Relaxed structures: SrAl

In SrAl, a fraction x of the Al atoms was replaced by In. Every composition used one cell of 8 atoms with 4 of these sites, and the atoms and the lattice relaxed.

SrAl (C2/m), relaxed in r2SCAN (our DFT code):
{"group": "C2/m", "cell": {"a": 7.801, "b": 4.503, "c": 8.854, "beta": 107.04}, "sites": [["Al", "4i", 0.1672, 0.5, 0.0015], ["Sr", "4i", 0.0897, 0, 0.2698]]}

SrAl (C2/m), relaxed in PBEsol (our DFT code):
{"group": "C2/m", "cell": {"a": 7.737, "b": 4.466, "c": 8.661, "beta": 107.26}, "sites": [["Al", "4i", 0.1673, 0.5, 0.002], ["Sr", "4i", 0.0905, 0, 0.2724]]}

SrAl (C2/m), relaxed in r2SCAN+D4 (our DFT code):
{"group": "C2/m", "cell": {"a": 7.783, "b": 4.492, "c": 8.81, "beta": 107.08}, "sites": [["Al", "4i", 0.1672, 0.5, 0.0016], ["Sr", "4i", 0.0901, 0, 0.271]]}

SrAl (C2/m), relaxed in WC (SIESTA):
{"group": "C2/m", "cell": {"a": 7.72, "b": 4.459, "c": 8.52, "beta": 107.59}, "sites": [["Al", "4i", 0.1686, 0.5, 0.0058], ["Sr", "4i", 0.0927, 0, 0.2776]]}

Sr4Al3In (Pm), relaxed in PBEsol (our DFT code):
{"group": "Pm", "cell": {"a": 7.86, "b": 4.532, "c": 8.643, "beta": 107.56}, "sites": [["Al", "1a", 0.3244, 0, 0.995], ["Al", "1b", 0.1683, 0.5, 0.0035], ["Al", "1b", 0.8395, 0.5, 0.9948], ["In", "1a", 0.6683, 0, 0.0064], ["Sr", "1a", 0.0942, 0, 0.2739], ["Sr", "1a", 0.9104, 0, 0.7249], ["Sr", "1b", 0.4078, 0.5, 0.7281], ["Sr", "1b", 0.587, 0.5, 0.2734]]}

Sr4Al3In (Pm), relaxed in r2SCAN+D4 (our DFT code):
{"group": "Pm", "cell": {"a": 7.903, "b": 4.556, "c": 8.81, "beta": 107.36}, "sites": [["Al", "1a", 0.3247, 0, 0.9967], ["Al", "1b", 0.1678, 0.5, 0.0024], ["Al", "1b", 0.8402, 0.5, 0.9963], ["In", "1a", 0.6678, 0, 0.0044], ["Sr", "1a", 0.0934, 0, 0.2728], ["Sr", "1a", 0.9106, 0, 0.7263], ["Sr", "1b", 0.4083, 0.5, 0.7296], ["Sr", "1b", 0.5872, 0.5, 0.2716]]}

Sr4Al3In (Pm), relaxed in WC (SIESTA):
{"group": "Pm", "cell": {"a": 7.857, "b": 4.531, "c": 8.468, "beta": 107.97}, "sites": [["Al", "1a", 0.3212, 0, 0.9855], ["Al", "1b", 0.1706, 0.5, 0.01], ["Al", "1b", 0.836, 0.5, 0.984], ["In", "1a", 0.6727, 0, 0.0194], ["Sr", "1a", 0.098, 0, 0.2787], ["Sr", "1a", 0.9073, 0, 0.7185], ["Sr", "1b", 0.4074, 0.5, 0.724], ["Sr", "1b", 0.5869, 0.5, 0.2799]]}

Sr2AlIn (Cm), relaxed in r2SCAN (our DFT code):
{"group": "Cm", "cell": {"a": 8.036, "b": 4.638, "c": 8.845, "beta": 107.59}, "sites": [["Al", "2a", 0.3302, 0, 0.9905], ["In", "2a", 0.1696, 0.5, 0.0089], ["Sr", "2a", 0.0906, 0, 0.2722], ["Sr", "2a", 0.4096, 0.5, 0.7284]]}

Sr2AlIn (Cm), relaxed in PBEsol (our DFT code):
{"group": "Cm", "cell": {"a": 7.984, "b": 4.608, "c": 8.581, "beta": 107.96}, "sites": [["Al", "2a", 0.3282, 0, 0.9844], ["In", "2a", 0.1715, 0.5, 0.0146], ["Sr", "2a", 0.0915, 0, 0.2756], ["Sr", "2a", 0.4088, 0.5, 0.7254]]}

Sr2AlIn (Cm), relaxed in r2SCAN+D4 (our DFT code):
{"group": "Cm", "cell": {"a": 8.018, "b": 4.628, "c": 8.794, "beta": 107.66}, "sites": [["Al", "2a", 0.3302, 0, 0.9905], ["In", "2a", 0.1696, 0.5, 0.009], ["Sr", "2a", 0.091, 0, 0.2735], ["Sr", "2a", 0.4091, 0.5, 0.7271]]}

Sr4AlIn3 (Pm), relaxed in PBEsol (our DFT code):
{"group": "Pm", "cell": {"a": 7.187, "b": 4.917, "c": 8.545, "beta": 113.45}, "sites": [["Al", "1b", 0.9529, 0.5, 0.8195], ["In", "1a", 0.0596, 0, 0.6922], ["In", "1a", 0.9211, 0, 0.3049], ["In", "1b", 0.0594, 0.5, 0.1805], ["Sr", "1a", 0.3091, 0, 0.1034], ["Sr", "1a", 0.7047, 0, 0.8904], ["Sr", "1b", 0.2908, 0.5, 0.5961], ["Sr", "1b", 0.7024, 0.5, 0.413]]}

Sr4AlIn3 (Pm), relaxed in WC (SIESTA):
{"group": "Pm", "cell": {"a": 6.996, "b": 4.967, "c": 8.579, "beta": 113.63}, "sites": [["Al", "1b", 0.8738, 0.5, 0.8158], ["In", "1a", 0.3868, 0, 0.3037], ["In", "1a", 0.6283, 0, 0.6939], ["In", "1b", 0.1161, 0.5, 0.1834], ["Sr", "1a", 0.1898, 0, 0.8901], ["Sr", "1a", 0.7906, 0, 0.1035], ["Sr", "1b", 0.3017, 0.5, 0.5994], ["Sr", "1b", 0.713, 0.5, 0.4102]]}

SrIn (C2/m), relaxed in r2SCAN (our DFT code):
{"group": "C2/m", "cell": {"a": 8.825, "b": 5.1, "c": 7.136, "beta": 114.34}, "sites": [["In", "4i", 0.1919, 0.5, 0.0758], ["Sr", "4i", 0.1, 0, 0.2995]]}

SrIn (C2/m), relaxed in PBEsol (our DFT code):
{"group": "C2/m", "cell": {"a": 8.744, "b": 5.055, "c": 6.986, "beta": 114.63}, "sites": [["In", "4i", 0.1911, 0.5, 0.0733], ["Sr", "4i", 0.1011, 0, 0.3025]]}

SrIn (C2/m), relaxed in WC (SIESTA):
{"group": "C2/m", "cell": {"a": 8.777, "b": 5.074, "c": 6.917, "beta": 115.0}, "sites": [["In", "4i", 0.1922, 0.5, 0.0767], ["Sr", "4i", 0.1018, 0, 0.3049]]}
